Relaxed structures: HfIr8

Films of HfIr8 were cut with (100) or (110) faces. Each has the bulk's composition, and bare surfaces. Indices refer to the conventional cell of the ordered crystal (I4/mmm). On the cubic axes of the simpler crystal in which Hf and Ir aren't told apart, (100) is of the type {110} and (110) is of the type {100}. The in-plane lattice was held at the bulk's, and all atoms relaxed.

The (100) surface of HfIr8 (I4/mmm), 8.2 Å film, relaxed in r2SCAN:
18
Lattice="8.263 0 0 0 3.8905 0 0 0 19.8964" pbc="T T F"
Ir 2.704 0 6.593
Ir 5.559 0 6.593
Ir 0 0 6.698
Hf 4.132 1.945 7.75
Ir 1.348 1.945 7.94
Ir 6.915 1.945 7.94
Ir 2.748 0 9.24
Ir 5.515 0 9.24
Ir 0 0 9.261
Ir 4.132 1.945 10.636
Ir 1.383 1.945 10.656
Ir 6.88 1.945 10.656
Ir 2.784 0 11.957
Ir 5.479 0 11.957
Hf 0 0 12.146
Ir 4.132 1.945 13.199
Ir 1.428 1.945 13.304
Ir 6.835 1.945 13.304

The (100) surface of HfIr8 (I4/mmm), 8.2 Å film, relaxed in PBEsol:
18
Lattice="8.2253 0 0 0 3.875 0 0 0 19.8964" pbc="T T F"
Ir 2.686 0 6.612
Ir 5.54 0 6.612
Ir 0 0 6.711
Hf 4.113 1.938 7.751
Ir 1.338 1.938 7.945
Ir 6.887 1.938 7.945
Ir 0 0 9.284
Ir 2.725 0 9.256
Ir 5.5 0 9.256
Ir 1.387 1.938 10.64
Ir 4.113 1.938 10.612
Ir 6.838 1.938 10.64
Ir 2.774 0 11.951
Ir 5.451 0 11.951
Hf 0 0 12.146
Ir 4.113 1.938 13.185
Ir 1.427 1.938 13.284
Ir 6.798 1.938 13.284

The (110) surface of HfIr8 (I4/mmm), 11.6 Å film, relaxed in r2SCAN:
18
Lattice="6.1582 0.0012 0 -1.2297 3.6911 0 0 0 22.753" pbc="T T F"
Ir 0 0 6.572
Ir 3.678 1.225 6.615
Ir 1.251 2.467 6.615
Ir 1.879 0.626 8.443
Hf -0.615 1.846 8.437
Ir 3.05 3.066 8.443
Ir 0 0 10.436
Ir 3.691 1.23 10.411
Ir 1.238 2.463 10.411
Ir 1.852 0.617 12.342
Ir -0.615 1.846 12.317
Ir 3.076 3.075 12.342
Hf 0 0 14.316
Ir 3.665 1.221 14.31
Ir 1.264 2.471 14.31
Ir 1.866 0.622 16.138
Ir 3.063 3.071 16.138
Ir -0.615 1.846 16.181

The (110) surface of HfIr8 (I4/mmm), 11.6 Å film, relaxed in PBEsol:
18
Lattice="6.1304 0.0001 0 -1.2247 3.6764 0 0 0 22.753" pbc="T T F"
Ir 0 0 6.589
Ir 3.663 1.22 6.63
Ir 1.243 2.456 6.63
Hf -0.612 1.838 8.441
Ir 1.874 0.624 8.46
Ir 3.032 3.052 8.46
Ir 0 0 10.442
Ir 3.675 1.224 10.415
Ir 1.231 2.452 10.415
Ir 1.843 0.614 12.338
Ir -0.612 1.838 12.311
Ir 3.062 3.062 12.338
Hf 0 0 14.312
Ir 3.644 1.214 14.293
Ir 1.262 2.462 14.293
Ir 1.855 0.618 16.123
Ir 3.051 3.058 16.123
Ir -0.612 1.838 16.164
